Relaxed structures: RuCu

In RuCu, every Cu atom was replaced by Mg, Al or Au. Each began in the structure of RuCu, and the atoms and the lattice relaxed within its symmetry.

RuMg (P-6m2), relaxed in PBEsol (our DFT code):
{"group": "P-6m2", "cell": {"a": 2.802, "c": 4.398}, "sites": [["Mg", "1a", 0, 0, 0], ["Ru", "1d", "1/3", "2/3", 0.5]]}

RuMg (P-6m2), relaxed in LDA (Quantum ESPRESSO):
{"group": "P-6m2", "cell": {"a": 2.777, "c": 4.347}, "sites": [["Mg", "1a", 0, 0, 0], ["Ru", "1d", "1/3", "2/3", 0.5]]}

RuMg (P-6m2), relaxed in r2SCAN (our DFT code):
{"group": "P-6m2", "cell": {"a": 2.823, "c": 4.383}, "sites": [["Mg", "1a", 0, 0, 0], ["Ru", "1d", "1/3", "2/3", 0.5]]}

RuAl (P-6m2), relaxed in PBEsol (our DFT code):
{"group": "P-6m2", "cell": {"a": 2.859, "c": 3.875}, "sites": [["Al", "1a", 0, 0, 0], ["Ru", "1d", "1/3", "2/3", 0.5]]}

RuAl (P-6m2), relaxed in LDA (Quantum ESPRESSO):
{"group": "P-6m2", "cell": {"a": 2.842, "c": 3.84}, "sites": [["Al", "1a", 0, 0, 0], ["Ru", "1d", "1/3", "2/3", 0.5]]}

RuAl (P-6m2), relaxed in r2SCAN (our DFT code):
{"group": "P-6m2", "cell": {"a": 2.874, "c": 3.865}, "sites": [["Al", "1a", 0, 0, 0], ["Ru", "1d", "1/3", "2/3", 0.5]]}

RuAu (P-6m2), relaxed in LDA (Quantum ESPRESSO):
{"group": "P-6m2", "cell": {"a": 2.741, "c": 4.56}, "sites": [["Au", "1a", 0, 0, 0], ["Ru", "1d", "1/3", "2/3", 0.5]]}

RuAu (P-6m2), relaxed in r2SCAN (our DFT code):
{"group": "P-6m2", "cell": {"a": 2.774, "c": 4.645}, "sites": [["Au", "1a", 0, 0, 0], ["Ru", "1d", "1/3", "2/3", 0.5]]}

RuAl (P-6m2), held on the lattice of RuCu, relaxed in PBEsol (our DFT code):
{"group": "P-6m2", "cell": {"a": 2.607, "c": 4.291}, "sites": [["Al", "1a", 0, 0, 0], ["Ru", "1d", "1/3", "2/3", 0.5]]}

RuAl (P-6m2), held on the lattice of RuCu, relaxed in LDA (Quantum ESPRESSO):
{"group": "P-6m2", "cell": {"a": 2.589, "c": 4.247}, "sites": [["Al", "1a", 0, 0, 0], ["Ru", "1d", "1/3", "2/3", 0.5]]}

RuAl (P-6m2), held on the lattice of RuCu, relaxed in r2SCAN (our DFT code):
{"group": "P-6m2", "cell": {"a": 2.617, "c": 4.319}, "sites": [["Al", "1a", 0, 0, 0], ["Ru", "1d", "1/3", "2/3", 0.5]]}
